Crystal record: TiHfPt2Se8 (P2/m)

TiHfPt2Se8 was built from TiPt3Se8 (P2/m; itself made from PtSe2 by substitution) by replacing 33.3% of the Pt by Hf in an ordered pattern.

Method
Structure relaxed by r2SCAN+D3(BJ) in the program VASP. Also run on that structure: the hybrid HSE06+D3(BJ) (VASP) and the hybrid N12-SX (VASP). Relaxed separately: rev-vdW-DF2 (VASP).

Computing times, on virtual CPUs of a shared Intel Xeon server
Method | k-points | One run
r2SCAN+D3(BJ) (VASP) | 5×8×3 | not given
r2SCAN+D3(BJ) (GPAW) | 5×8×3 | 3.4 min on 8 CPUs
rev-vdW-DF2 (VASP) | 5×8×3 | not given
r2SCAN+rVV10 (VASP) | 5×8×3 | not given
r2SCAN-L (VASP) | 5×8×3 | not given
HSE06+D3(BJ) (VASP) | 3×5×2 | not given
N12-SX (VASP) | 3×5×2 | not given
One run is the wall time to compute the 12-atom cell from scratch, at fixed geometry with those k-points, plus any analysis of its bands, orbitals and charges, which differs between methods.

A machine-learned potential finds that this structure, once disturbed, distorts and gains at least 21 meV per atom. Spin-orbit coupling is left out of the properties listed below, though the crystal holds Pt. N12-SX is a screened hybrid of the Minnesota family, on a nonseparable gradient form that was fitted to molecules and solids. The density of states is a broadened average over interpolated bands, and can be 20% or more from the value at the Fermi level itself.

Structure
The crystal is monoclinic (P2/m). Its primitive cell in POSCAR format:
TiHfPt2Se8
1.0
6.1559 0 -0.1405
0 3.675 0
-0.2533 0 12.1286
Ti Se Hf Pt
1 8 1 2
Direct
0.5 0.5 0.5
0.8344 0.5 0.3807
0.1839 0.5 0.1299
0.8161 0.5 0.8701
0.1656 0.5 0.6193
0.3244 0 0.378
0.6548 0 0.1239
0.3452 0 0.8761
0.6756 0 0.622
0 0 0
0 0 0.5
0.5 0.5 0

Properties
Property | Method and value
Band gap (eV) | r2SCAN+D3(BJ) gives 0.06, HSE06+D3(BJ) gives 0.40, rev-vdW-DF2 gives 0.00, N12-SX gives 0.57
Formation energy (eV/atom) | r2SCAN+D3(BJ) gives −0.850, rev-vdW-DF2 gives −0.721
Volume per atom (Å³) | r2SCAN+D3(BJ) gives 22.85, rev-vdW-DF2 gives 22.66
Density of states within 0.4 eV of E_F (states/eV per atom) | rev-vdW-DF2 gives 0.34

The tight-binding model GFN1-xTB has no result, as it relaxes the crystal to another structure.